Relaxed structures: InNiBi

In InNiBi, one Ni atom in 8 was replaced by Al or Pt. All runs used one cell of 24 atoms, in which the atoms and the lattice relaxed.

Al substituting for Ni in InNiBi (F-43m), 1 in 8, relaxed in r2SCAN (VASP):
{"group": "F-43m", "cell": {"a": 12.909}, "sites": [["Al", "4a", 0, 0, 0], ["Bi", "16e", 0.1237, 0.1237, 0.3763], ["Bi", "16e", 0.1296, 0.1296, 0.8704], ["In", "16e", 0.1241, 0.1241, 0.6241], ["In", "16e", 0.1308, 0.1308, 0.1308], ["Ni", "4b", 0, 0, 0.5], ["Ni", "24g", 0.0006, 0.25, 0.75]]}

Al substituting for Ni in InNiBi (F-43m), 1 in 8, relaxed in PBEsol (VASP):
{"group": "F-43m", "cell": {"a": 12.825}, "sites": [["Al", "4a", 0, 0, 0], ["Bi", "16e", 0.1237, 0.1237, 0.3763], ["Bi", "16e", 0.13, 0.13, 0.87], ["In", "16e", 0.124, 0.124, 0.624], ["In", "16e", 0.1306, 0.1306, 0.1306], ["Ni", "4b", 0, 0, 0.5], ["Ni", "24g", 0.0006, 0.25, 0.75]]}

Pt substituting for Ni in InNiBi (F-43m), 1 in 8, relaxed in r2SCAN (VASP):
{"group": "F-43m", "cell": {"a": 12.841}, "sites": [["Bi", "16e", 0.1255, 0.1255, 0.3745], ["Bi", "16e", 0.1294, 0.1294, 0.8706], ["In", "16e", 0.1229, 0.1229, 0.6229], ["In", "16e", 0.126, 0.126, 0.126], ["Ni", "4b", 0, 0, 0.5], ["Ni", "24g", 0.0003, 0.25, 0.75], ["Pt", "4a", 0, 0, 0]]}

Pt substituting for Ni in InNiBi (F-43m), 1 in 8, relaxed in PBEsol (VASP):
{"group": "F-43m", "cell": {"a": 12.757}, "sites": [["Bi", "16e", 0.1255, 0.1255, 0.3745], ["Bi", "16e", 0.1294, 0.1294, 0.8706], ["In", "16e", 0.123, 0.123, 0.623], ["In", "16e", 0.1262, 0.1262, 0.1262], ["Ni", "4b", 0, 0, 0.5], ["Ni", "24g", 0.0001, 0.25, 0.75], ["Pt", "4a", 0, 0, 0]]}
